Relaxed structures: MoRe6Co

Biaxial strain was applied to MoRe6Co in the (11-20) plane. Positive strain is tensile. The atoms and the rest of the lattice relaxed, so that the only stress is the imposed one.

MoRe6Co (P-6m2), +1% biaxial strain in the (11-20) plane, relaxed in PBEsol (VASP):
{"group": "Amm2", "cell": {"a": 4.445, "b": 5.402, "c": 9.531}, "sites": [["Co", "2a", 0, 0, 0.666], ["Mo", "2b", 0.5, 0, 0.0011], ["Re", "2a", 0, 0, 0.1694], ["Re", "2b", 0.5, 0, 0.504], ["Re", "4d", 0, 0.2453, 0.4139], ["Re", "4e", 0.5, 0.2451, 0.7491]]}

MoRe6Co (P-6m2), +2% biaxial strain in the (11-20) plane, relaxed in PBEsol (VASP):
{"group": "Amm2", "cell": {"a": 4.489, "b": 5.357, "c": 9.626}, "sites": [["Co", "2a", 0, 0, 0.6652], ["Mo", "2b", 0.5, 0, 0.0023], ["Re", "2a", 0, 0, 0.1691], ["Re", "2b", 0.5, 0, 0.5045], ["Re", "4d", 0, 0.2456, 0.4129], ["Re", "4e", 0.5, 0.2453, 0.7498]]}

MoRe6Co (P-6m2), +3% biaxial strain in the (11-20) plane, relaxed in PBEsol (VASP):
{"group": "Amm2", "cell": {"a": 4.533, "b": 5.316, "c": 9.72}, "sites": [["Co", "2a", 0, 0, 0.6645], ["Mo", "2b", 0.5, 0, 0.0034], ["Re", "2a", 0, 0, 0.1691], ["Re", "2b", 0.5, 0, 0.5049], ["Re", "4d", 0, 0.246, 0.4121], ["Re", "4e", 0.5, 0.2453, 0.7503]]}

MoRe6Co (P-6m2), +3% biaxial strain in the (11-20) plane, other dimensions held, relaxed in PBEsol (VASP):
{"group": "Amm2", "cell": {"a": 4.533, "b": 5.448, "c": 9.72}, "sites": [["Co", "2a", 0, 0, 0.6657], ["Mo", "2b", 0.5, 0, 0.0018], ["Re", "2a", 0, 0, 0.1703], ["Re", "2b", 0.5, 0, 0.5041], ["Re", "4d", 0, 0.2445, 0.413], ["Re", "4e", 0.5, 0.2452, 0.7495]]}
